Relaxed structures: ZrTe2

The amount of Br in strained ZrTe2 was varied, by putting it in place of one Te atom in cells of 27, 12 and 6 atoms. In each cell the atoms and the lattice normal to the strained plane relaxed.

Br substituting for Te in ZrTe2 (P-3m1), under -0.75% of biaxial strain in the (0001) plane, 5.56% Br, relaxed in PBE+D3(BJ) (VASP):
{"group": "R3m", "cell": {"a": 11.539, "c": 19.767}, "sites": [["Br", "3a", 0, 0, 0.1398], ["Te", "3a", 0, 0, 0.4617], ["Te", "3a", 0, 0, 0.7956], ["Te", "9b", 0.2215, 0.1107, 0.3147], ["Te", "9b", 0.2215, 0.1107, 0.6486], ["Te", "9b", 0.2219, 0.111, 0.9812], ["Te", "18c", 0.0008, 0.3349, 0.7952], ["Zr", "9b", 0.1064, 0.5532, 0.8898], ["Zr", "9b", 0.1101, 0.5551, 0.5548], ["Zr", "9b", 0.1111, 0.2222, 0.5548]]}

Br substituting for Te in ZrTe2 (P-3m1), under -0.75% of biaxial strain in the (0001) plane, 12.5% Br, relaxed in PBE+D3(BJ) (VASP):
12
Lattice="-1.9221 -3.3318 -6.5969 1.9244 3.3305 -6.5969 7.693 0 -0.0013" pbc="T T T"
Te 0.01 -2.212 -8.456
Te 3.838 -2.216 -8.463
Te 1.92 1.097 -8.456
Br 5.774 1.108 -8.259
Zr 1.924 -3.302 -6.605
Zr 0.028 -0.016 -6.59
Zr 3.821 -0.015 -6.605
Te 1.928 -1.113 -4.76
Te 5.768 -1.107 -4.782
Te 3.853 2.217 -4.786
Te 7.689 2.22 -4.782
Zr 0 0 -0.026

Br substituting for Te in ZrTe2 (P-3m1), under -0.75% of biaxial strain in the (0001) plane, 25% Br, relaxed in PBE+D3(BJ) (VASP):
6
Lattice="1.9232 3.3311 0 -3.8465 0 0 0 0 13.23" pbc="T T T"
Te 0 2.221 1.81
Br -1.923 1.11 4.897
Zr 0 0 6.618
Te 0 2.221 8.423
Te -1.923 1.11 11.359
Zr 0 0 13.198
